Relaxed structures: WMoS3Se

Biaxial strain was applied to WMoS3Se in the (0001) plane. Positive strain is tensile. The atoms and the rest of the lattice relaxed, so that the only stress is the imposed one.

WMoS3Se (P3m1), -0.5% biaxial strain in the (0001) plane, relaxed in PBE+D3(BJ):
{"group": "P3m1", "cell": {"a": 3.167, "c": 12.283}, "sites": [["Mo", "1b", "1/3", "2/3", 0.7523], ["S", "1b", "1/3", "2/3", 0.1159], ["S", "1c", "2/3", "1/3", 0.6254], ["S", "1c", "2/3", "1/3", 0.8794], ["Se", "1b", "1/3", "2/3", 0.3842], ["W", "1c", "2/3", "1/3", 0.2427]]}

WMoS3Se (P3m1), -1% biaxial strain in the (0001) plane, relaxed in PBE+D3(BJ):
{"group": "P3m1", "cell": {"a": 3.151, "c": 12.305}, "sites": [["Mo", "1b", "1/3", "2/3", 0.7523], ["S", "1b", "1/3", "2/3", 0.1156], ["S", "1c", "2/3", "1/3", 0.6252], ["S", "1c", "2/3", "1/3", 0.8796], ["Se", "1b", "1/3", "2/3", 0.3845], ["W", "1c", "2/3", "1/3", 0.2427]]}

WMoS3Se (P3m1), -1.5% biaxial strain in the (0001) plane, relaxed in PBE+D3(BJ):
{"group": "P3m1", "cell": {"a": 3.135, "c": 12.326}, "sites": [["Mo", "1b", "1/3", "2/3", 0.7523], ["S", "1b", "1/3", "2/3", 0.1153], ["S", "1c", "2/3", "1/3", 0.625], ["S", "1c", "2/3", "1/3", 0.8799], ["Se", "1b", "1/3", "2/3", 0.3847], ["W", "1c", "2/3", "1/3", 0.2427]]}

WMoS3Se (P3m1), -1.5% biaxial strain in the (0001) plane, other dimensions held, relaxed in PBE+D3(BJ):
{"group": "P3m1", "cell": {"a": 3.135, "c": 12.245}, "sites": [["Mo", "1b", "1/3", "2/3", 0.7524], ["S", "1b", "1/3", "2/3", 0.1145], ["S", "1c", "2/3", "1/3", 0.6243], ["S", "1c", "2/3", "1/3", 0.8806], ["Se", "1b", "1/3", "2/3", 0.3855], ["W", "1c", "2/3", "1/3", 0.2427]]}
